YAuPd4 (F-43m)

YAuPd4 was modelled from ErAuCu4 (F-43m) by replacing Cu by Pd, then replacing Er by Y.

The geometry is from PBEsol (our DFT code, 420 eV cutoff) under symmetry constraints. Values from the hybrid HSE06 (our DFT code), the machine-learned potential PET-OMat-S and r2SCAN (our DFT code) follow a separate relaxation.

Computing times, on virtual CPUs of a shared AMD EPYC server
Method | k-points | One run
PBEsol (our DFT code) | 9×9×9 | 30 s on 1 CPU
r2SCAN (our DFT code) | 9×9×9 | 20 s on 1 CPU
MS0 (VASP) | 9×9×9 | not given
HSE06 (our DFT code) | 7×7×7 | 44 s on 8 CPUs
HISS (our DFT code) | 7×7×7 | 66 s on 8 CPUs
PET-OMat-S | n/a | under 1 s on 1 CPU
One run is the wall time to compute the 6-atom cell from scratch, at fixed geometry with those k-points, plus any analysis of its bands, orbitals and charges, which differs between methods.

HSE06 tends to make a metal's bands too wide and its moments too large, so a GGA is often nearer to measurement. The density of states is a broadened average over interpolated bands, and can be 20% or more from the value at the Fermi level itself.

The crystal is cubic (F-43m). Its primitive cell in fractional coordinates:
a, b, c = 5.236, 5.236, 5.236 Å; α, β, γ = 60°, 60°, 60°
Pd 0.3754 0.8738 0.3754
Pd 0.3754 0.3754 0.8738
Pd 0.3754 0.3754 0.3754
Pd 0.8738 0.3754 0.3754
Y 0 0 0
Au 0.75 0.75 0.75

Formation energy (eV/atom): PBEsol gives −0.587, HSE06 gives −0.706, PET-OMat-S gives −0.603, r2SCAN gives −0.625
Volume per atom (Å³): PBEsol gives 16.92, HSE06 gives 17.39, PET-OMat-S gives 17.75, r2SCAN gives 17.36
Bulk modulus (GPa): PBEsol gives 159, PET-OMat-S gives 131, r2SCAN gives 148
Density of states at E_F (states/eV per atom): PBEsol gives 0.61, HSE06 gives 0.44, r2SCAN gives 0.57
Shear modulus (GPa): PBEsol gives 65, PET-OMat-S gives 49, r2SCAN gives 56
Debye temperature from elasticity (K): PBEsol gives 306, PET-OMat-S gives 269, r2SCAN gives 287

It has no band gap in PBEsol, and the states at the Fermi level are mainly Pd d. It has none in HSE06 or HISS either. With 12×12×12 k-points in place of 9×9×9, PBEsol gives a density of states at E_F of 0.56 states/eV per atom.

At 0 K, PBEsol finds no imaginary vibration at the zone centre.